Relaxed structures: WMo2S6

In a sheet of WMo2S6, a fraction x of the Mo atoms was replaced by Re. Every composition used one cell of 9 atoms with 2 of these sites, and the atoms and the in-plane lattice relaxed.

A sheet of WReMoS6, relaxed in PBEsol (GPAW):
9
Lattice="5.4182 0 0 -2.7091 4.6923 0 0 0 16.1327" pbc="T T F"
S 0.893 1.577 6.496
S -1.79 3.13 6.496
S 0.897 4.677 6.496
W 0 0 8.066
Mo 2.709 1.564 8.066
Re 0 3.128 8.066
S 0.893 1.577 9.637
S -1.79 3.13 9.637
S 0.897 4.677 9.637
